Relaxed structures: FeSbAs

Films of FeSbAs with (100) faces were cut to different thicknesses. Each has the bulk's composition, and bare surfaces. Indices refer to the conventional cell of the ordered crystal (Pmn21). The in-plane lattice was held at the bulk's, and all atoms relaxed.

The (100) surface of FeSbAs (Pmn21), 4.6 Å film, relaxed in PBE (Quantum ESPRESSO) (doubtful):
9
Lattice="6.2755 0 0 0 5.5687 0 0 0 16.0465" pbc="T T F"
Sb 2.873 0.38 6.482
As 0.961 2.385 6.66
Fe 5.094 1.565 7.038
As 3.933 3.308 8.023
Fe 1.891 4.103 8.023
Sb 5.958 5.012 8.023
Fe 5.094 1.565 9.009
As 0.961 2.385 9.387
Sb 2.873 0.38 9.565

The (100) surface of FeSbAs (Pmn21), 6.1 Å film, relaxed in PBE (Quantum ESPRESSO) (doubtful):
12
Lattice="6.2755 0 0 0 5.5687 0 0 0 17.5697" pbc="T T F"
Sb 2.882 0.331 6.485
Fe 5.089 1.528 6.71
As 0.876 2.43 6.667
As 4.101 3.118 7.985
Fe 1.936 4.03 7.996
Sb 5.922 5.167 7.964
Sb 2.784 0.402 9.605
Fe 5.074 1.538 9.574
As 0.963 2.451 9.585
As 4.014 3.138 10.903
Fe 1.951 4.041 10.86
Sb 6.019 5.238 11.085

The (100) surface of FeSbAs (Pmn21), 7.6 Å film, relaxed in PBE (Quantum ESPRESSO) (doubtful):
15
Lattice="6.2755 0 0 0 5.5687 0 0 0 19.0929" pbc="T T F"
Sb 2.861 0.362 6.424
Fe 5.082 1.549 6.69
As 0.902 2.417 6.652
As 4.094 3.114 8.016
Fe 1.935 4.055 8.03
Sb 5.916 5.188 7.967
Sb 2.798 0.399 9.546
Fe 5.076 1.565 9.546
As 0.991 2.453 9.546
As 4.094 3.114 11.077
Fe 1.935 4.055 11.063
Sb 5.916 5.188 11.126
Fe 5.082 1.549 12.403
As 0.902 2.417 12.441
Sb 2.861 0.362 12.668
